NaCuF2 (R-3m)

NaCuF2 was modelled from LiCuF2 (R-3m) by replacing Li by Na.

How was it computed?
HSE06: hybrid DFT (VASP), gave the structure
G0W0@HSE06: many-body GW (VASP), at the HSE06 geometry
r2SCAN: meta-GGA DFT (VASP), relaxed for itself

Computing times, on virtual CPUs of a shared Intel Xeon server
Method | k-points | One run
HSE06 (VASP) | 5×5×5 | not given
r2SCAN (VASP) | 10×10×10 | not given
mBEEF (VASP) | 10×10×10 | not given
G0W0@HSE06 (VASP) | 4×4×4 | not given
evGW0@r2SCAN (VASP) | 4×4×4 | not given
RPA@r2SCAN (VASP) | n/a | not given
G0W0+BSE (VASP) | 8×8×8 | not given
PBEsol+DMFT (w2dynamics) | 14×14×14 | 6.9 min on 8 CPUs
One run is the wall time to compute the 4-atom cell from scratch, at fixed geometry with those k-points, plus any analysis of its bands, orbitals and charges, which differs between methods. Semilocal runs correct the energies, forces and stresses of HSE06 (VASP) for a coarse k-mesh, and a single run's time leaves them out. The time of a method with +BSE in its name includes its semilocal bands and screening, but not the run whose gap it borrows. The RPA's time for a cell covers about twenty starts of its program, on the primitive cell and several k-meshes, which count as one run. DMFT's k-points and times are for primitive cells, which can have fewer atoms, and one run covers its bands and all the iterations of its loop.

The G0W0@HSE06 k-mesh misses a band edge, which was reached by a step of 0.19 eV along the r2SCAN bands. The HSE06 k-mesh is coarse, which can put its gap about 0.05 eV off.

Where are the atoms?
The crystal is trigonal (R-3m). Its primitive cell in JSON:
{"lattice_angstrom": [[-3.3839, 0.0, 0.0], [1.692, -2.9306, 0.0], [1.692, 0.9769, 6.0682]], "species": ["Na", "F", "F", "Cu"], "fractional": [[0.0, 0.0, 0.0], [0.7998, 0.3999, 0.1997], [0.2002, 0.6001, 0.8003], [0.0, 0.5, 0.5]]}

Na has 6 F at 2.30 Å.

What is known of its stability?
At 0 K, PBEsol in the program Quantum ESPRESSO finds it unstable, with imaginary vibration at the zone centre (down to 49i cm⁻¹), though PBEsol in the program VASP finds no imaginary vibration at the zone centre. The RPA's numerical error is about 5 meV per atom in a crystal with a clear gap and 15 in one without, or at times three times that, so it doesn't resolve smaller differences. In RPA@r2SCAN (VASP), at the HSE06 geometry, this crystal's formation energy from the elements is −2.109 eV/atom.

What does the calculation predict?
Property | Method and value
Band gap (eV) | HSE06 gives 3.58, G0W0@HSE06 gives 5.08, r2SCAN gives 2.23
Formation energy (eV/atom) | HSE06 gives −2.070, r2SCAN gives −2.121
Volume per atom (Å³) | HSE06 gives 15.04, r2SCAN gives 13.67
Harmonic-mean electron mass (m_e) | r2SCAN gives 1.160

In HSE06 the gap is indirect. The self-consistent evGW0@r2SCAN in the program VASP gives a band gap of 4.53 eV. mBJ in the program VASP has no result, as it failed a test of convergence. Dynamical mean-field theory (PBEsol+DMFT in w2dynamics; U = 9.4 eV and J = 0.98 eV on Cu d; a static U of 12 eV on F p) describes the paramagnet at 600 K. Such results depend on U and J, and a gap is typically 0.6 eV off. The paramagnet is an insulator, whose states are 83% Cu d just below the gap and 9% just above. It has a gap of about 4.5 eV and no large unscreened d moment. Excitons were added by the Bethe-Salpeter equation (G0W0+BSE, in VASP), on r2SCAN bands moved rigidly to the gap of G0W0@HSE06. In tests, such excitons' binding energies lay 10 to 90% above those of published calculations. The ions are held still. In a polar crystal their screening weakens the real binding, at times severalfold if it is well under 1 eV. The equation's k-mesh and limited bands can put its refractive index 5% off, or 10% near the absorption edge. Too narrow a borrowed gap puts the excitons too low by as much, and an index too high. In G0W0+BSE, the lowest direct exciton's binding energy is 2.38 eV, the lowest bright exciton's energy is 4.68 eV and the mean refractive index at 589 nm is 1.70. The binding energy counts from the smallest direct gap, and that exciton is dark or weak.